Cs2ClBr (R-3m)

The starting structure is that of CsCl (Fm-3m), with 1/2 of the Cl replaced by Br in one ordered arrangement.

Method
We optimised the atoms and lattice with plane-wave PBE in our DFT code, keeping the symmetry. We then ran the hybrid HSE06@PBE (GPAW) and r2SCAN+SOC (our DFT code) on the result. For comparison we relaxed it with the machine-learned potential PET-OMAD-S.

The formation energy's elemental references include the Br2 molecule.

Structure
Trigonal, R-3m (No. 166, hexagonal axes), with a = 5.110 Å, c = 25.091 Å
Cl 3a (0, 0, 0)
Br 3b (0, 0, 1/2)
Cs 6c (0, 0, 0.2537)

Cs has 3 Br at 3.67 and 3 Cl at 3.56 Å.

Stability
At 0 K, PBE finds no imaginary vibration at the zone centre.

Properties
Band gap (eV): PBE gives 4.43, HSE06@PBE gives 5.55, r2SCAN+SOC gives 4.84
Formation energy (eV/atom): PBE gives −1.945, PET-OMAD-S gives −1.948
Volume per atom (Å³): PBE gives 47.28, PET-OMAD-S gives 43.58
Bulk modulus (GPa): PBE gives 11, PET-OMAD-S gives 12
Harmonic-mean electron mass (m_e): PBE gives 0.405, r2SCAN+SOC gives 0.409
Shear modulus (GPa): PBE gives 6, PET-OMAD-S gives 6
Highest TO phonon at Γ (cm⁻¹): PBE gives 107, PET-OMAD-S gives 112

In PBE the gap is direct; the valence edge is mainly Br p.

Computing times, on virtual CPUs of a shared Intel Xeon (Granite Rapids) server
Method | k-points | One run
PBE (our DFT code) | 7×7×7 | 30 s on 1 CPU
r2SCAN+SOC (our DFT code) | 7×7×7 | 3.8 min on 1 CPU
HSE06@PBE (GPAW) | 4×4×4 | not given
PET-OMAD-S | n/a | under 1 s on 1 CPU
One run is the wall time to compute the 4-atom cell from scratch, at fixed geometry with those k-points, plus any analysis of its bands, orbitals and charges, which differs between methods.